Crystal record: TaNbCo3Cu (R3m)

The starting structure is that of TaCo2 (Fd-3m), with 1/4 of the Co replaced by Cu and 1/2 of the Ta replaced by Nb in one ordered arrangement.

The geometry is from r2SCAN (our DFT code, 500 eV cutoff) under symmetry constraints. Values from the hybrid HSE06 (our DFT code), PBEsol (our DFT code) and the machine-learned potential SevenNet-l3i5 follow a separate relaxation.

Computing times, on virtual CPUs of a shared AMD EPYC server
Method | k-points | One run
r2SCAN (our DFT code) | 9×9×9 | 79 s on 1 CPU
r2SCAN (VASP) | 9×9×9 | not given
PBEsol (our DFT code) | 9×9×9 | 52 s on 1 CPU
r2SCAN (our DFT code, second run) | 9×9×9 | 67 s on 1 CPU
HSE06 (our DFT code) | 7×7×7 | 66 s on 4 CPUs
SevenNet-l3i5 | n/a | under 1 s on 1 CPU
One run is the wall time to compute the 6-atom cell from scratch, at fixed geometry with those k-points, plus any analysis of its bands, orbitals and charges, which differs between methods.

The properties listed below are for a state with no moment on Co. HSE06 tends to make a metal's bands too wide and its moments too large, so a GGA is often nearer to measurement. The density of states is a broadened average over interpolated bands, and can be 20% or more from the value at the Fermi level itself.

Property | Method and value
Formation energy (eV/atom) | r2SCAN gives 0.032, HSE06 gives 0.354, PBEsol gives −0.121, SevenNet-l3i5 gives −0.132
Volume per atom (Å³) | r2SCAN gives 12.62, HSE06 gives 12.60, PBEsol gives 12.46, SevenNet-l3i5 gives 13.06
Bulk modulus (GPa) | SevenNet-l3i5 gives 215
Density of states at E_F (states/eV per atom) | r2SCAN gives 1.06, HSE06 gives 0.43, PBEsol gives 1.19
Highest phonon at Γ (cm⁻¹) | r2SCAN gives 388, HSE06 gives 412, PBEsol gives 393, SevenNet-l3i5 gives 347

It has no band gap in r2SCAN. It has none in HSE06 either.

At 0 K, r2SCAN finds it unstable, with imaginary vibration at the zone centre (down to 80i cm⁻¹). In r2SCAN it is unstable against its elements.

data_TaNbCo3Cu
_symmetry_space_group_name_H-M 'R3m'
_symmetry_Int_Tables_number 160
_cell_length_a 4.789
_cell_length_b 4.789
_cell_length_c 11.439
_cell_angle_alpha 90
_cell_angle_beta 90
_cell_angle_gamma 120
loop_
_atom_site_label
_atom_site_fract_x
_atom_site_fract_y
_atom_site_fract_z
Co1 0.5007 0.0014 0.1244
Cu1 0 0 0.6239
Nb1 0 0 0.2527
Ta1 0 0 0.0001